Relaxed structures: Fe2AlB2

In Fe2AlB2, every Fe atom was replaced by Cr or Mn. Each began in the structure of Fe2AlB2, and the atoms and the lattice relaxed within its symmetry.

Fe2AlB2 (Cmmm), spin-polarized, relaxed in PBE (VASP):
{"group": "Cmmm", "cell": {"a": 2.916, "b": 11.015, "c": 2.852}, "sites": [["Al", "2a", 0, 0, 0], ["B", "4i", 0, 0.2063, 0], ["Fe", "4j", 0, 0.3537, 0.5]]}

Cr2AlB2 (Cmmm), relaxed in PBE (VASP):
{"group": "Cmmm", "cell": {"a": 2.922, "b": 11.049, "c": 2.931}, "sites": [["Al", "2a", 0, 0, 0], ["B", "4i", 0, 0.2058, 0], ["Cr", "4j", 0, 0.352, 0.5]]}
